Relaxed structures: Bi2TiMoO8

One point defect at a time was put into Bi2TiMoO8: O vacancy (site 2 of 4); Bi vacancy (site 2 of 2); Ti-on-Bi antisite (site 2 of 2). The perfect cell has 24 atoms. Its lattice was held, and the atoms relaxed.

A neutral O vacancy (site 2 of 4) in Bi2TiMoO8 (C2), 24-atom cell, spin-polarized, relaxed in PBE (VASP):
23
Lattice="3.7807 -5.7687 -0.0331 3.7807 5.7687 -0.0331 -0.0336 0 7.4407" pbc="T T T"
Mo 3.754 4.028 0.022
O 5.891 -2.509 0.268
O 3.429 -3.509 1.282
O 4.185 2.234 1.522
O 4.085 5.054 1.494
Bi 2.013 1.314 1.756
O 3.435 -0.591 2.226
Ti 5.803 1.958 2.302
O 5.419 -2.349 3.286
O 6.016 0.554 3.48
O 2.119 -2.512 3.761
Mo 3.851 -1.561 3.753
Bi 3.729 4.579 3.866
O 1.497 0.468 4.214
O 4.109 -0.5 5.231
O 3.45 2.504 5.36
Bi 5.616 1.504 5.566
Ti 1.856 1.567 5.619
O 4.008 -3.177 5.655
O 7.012 -0.499 6.154
O 1.633 -2.271 6.883
O 2.206 0.547 7.111
Bi 3.684 -1.535 7.35

A neutral Bi vacancy (site 2 of 2) in Bi2TiMoO8 (C2), 24-atom cell, spin-polarized, relaxed in PBE (VASP):
23
Lattice="3.7807 -5.7687 -0.0331 3.7807 5.7687 -0.0331 -0.0336 0 7.4407" pbc="T T T"
Mo 3.781 4.567 -0.033
O 5.948 0.661 0.279
O 2.457 3.508 0.352
O 0.456 -0.523 1.711
Bi 1.886 1.429 1.852
Ti 5.788 1.486 1.919
O 3.605 -3.352 2.044
O 4.108 2.293 2.203
O 3.47 -0.613 2.344
O 5.528 -2.414 3.386
O 6.036 0.389 3.404
Mo 3.764 -1.681 3.687
Bi 3.764 4.339 3.687
O 2 -2.414 3.989
O 1.492 0.389 3.97
O 4.058 -0.613 5.031
O 3.42 2.293 5.172
O 3.923 -3.352 5.331
Bi 5.642 1.429 5.523
Ti 1.74 1.486 5.455
O 7.072 -0.523 5.664
O 5.071 3.508 7.022
O 1.579 0.661 7.096

A neutral Ti-on-Bi antisite (site 2 of 2) in Bi2TiMoO8 (C2), 24-atom cell, spin-polarized, relaxed in PBE (VASP):
24
Lattice="3.7807 -5.7687 -0.0331 3.7807 5.7687 -0.0331 -0.0336 0 7.4407" pbc="T T T"
Ti 3.781 -2.136 -0.033
Mo 3.781 4.115 -0.033
O 5.774 -2.225 0.298
O 5.333 0.615 0.282
O 3.504 -3.313 1.348
O 0.36 -0.557 1.41
Bi 2.051 1.374 1.716
Ti 5.652 1.518 1.771
O 4.07 2.513 1.862
O 3.482 -0.514 2.141
O 5.988 0.443 3.262
O 5.211 -2.433 3.496
Mo 3.764 -1.413 3.687
Bi 3.764 4.593 3.687
O 2.317 -2.433 3.878
O 1.539 0.443 4.113
O 4.046 -0.514 5.234
O 3.457 2.513 5.513
Ti 1.876 1.518 5.603
Bi 5.477 1.374 5.658
O 4.024 -3.313 6.027
O 7.168 -0.557 5.964
O 1.754 -2.225 7.076
O 2.195 0.615 7.092
